BaMg2S3 (Immm)

The starting structure is a calculated one from the Alexandria database (agm005862280).

We optimised the atoms and lattice with plane-wave HSE06 in VASP, keeping the symmetry. We then ran G0W0@PBEsol (VASP) on the result. For comparison we relaxed it with r2SCAN (VASP).

Computing times, on virtual CPUs of a shared AMD EPYC server
Method | k-points | One run
HSE06 (VASP) | 4×4×4 | 5.5 min on 12 CPUs
r2SCAN (VASP) | 6×6×6 | 2.6 min on 1 CPU
LAK (VASP) | 6×6×6 | 4.7 min on 1 CPU
MS1 (VASP) | 6×6×6 | 2.1 min on 2 CPUs
HSEsol (VASP) | 4×4×4 | 4.4 min on 8 CPUs
G0W0@PBEsol (VASP) | 4×4×4 | 10 min on 16 CPUs
evGW0@PBEsol (VASP) | 3×3×3 | 8.1 min on 16 CPUs
One run is the wall time to compute the 6-atom cell from scratch, at fixed geometry with those k-points, plus any analysis of its bands, orbitals and charges, which differs between methods. Semilocal runs correct the energies, forces and stresses of HSE06 (VASP) for a coarse k-mesh, and a single run's time leaves them out.

The G0W0@PBEsol gap is rough, as its basis and k-mesh aren't fully converged. The formation energy's elemental references include the S8 molecule. The HSE06 k-mesh is coarse, which can put its gap about 0.05 eV off.

Property | Method and value
Band gap (eV) | HSE06 gives 2.94, G0W0@PBEsol gives 3.18, r2SCAN gives 2.40
Formation energy (eV/atom) | HSE06 gives −1.787, r2SCAN gives −1.912
Volume per atom (Å³) | HSE06 gives 22.96, r2SCAN gives 23.06
Harmonic-mean electron mass (m_e) | r2SCAN gives 0.453
Harmonic-mean hole mass (m_e) | r2SCAN gives 0.54

In HSE06 the gap is indirect; the valence edge is mainly S p; the conduction edge is mainly Ba d. The self-consistent evGW0@PBEsol in the program VASP gives a band gap of 3.44 eV.

At 0 K, the machine-learned potential PET-OMat-S finds no imaginary vibration in a supercell of 24 atoms.

The crystal is orthorhombic (Immm). Its primitive cell in JSON:
{"lattice_angstrom": [[-4.0895, 0.0, 0.0], [0.0, 5.1982, 0.0], [2.0447, -2.5991, -6.4813]], "species": ["Mg", "Mg", "S", "S", "S", "Ba"], "fractional": [[0.6902, 0.6902, 0.3803], [0.3098, 0.3098, 0.6197], [0.5, 0.5, 0.0], [0.3007, 0.8007, 0.6015], [0.6993, 0.1993, 0.3985], [0.0, 0.0, 0.0]]}

Ba has 8 S at 3.29 to 3.31 Å; Mg has 5 S at 2.47 to 2.60 Å.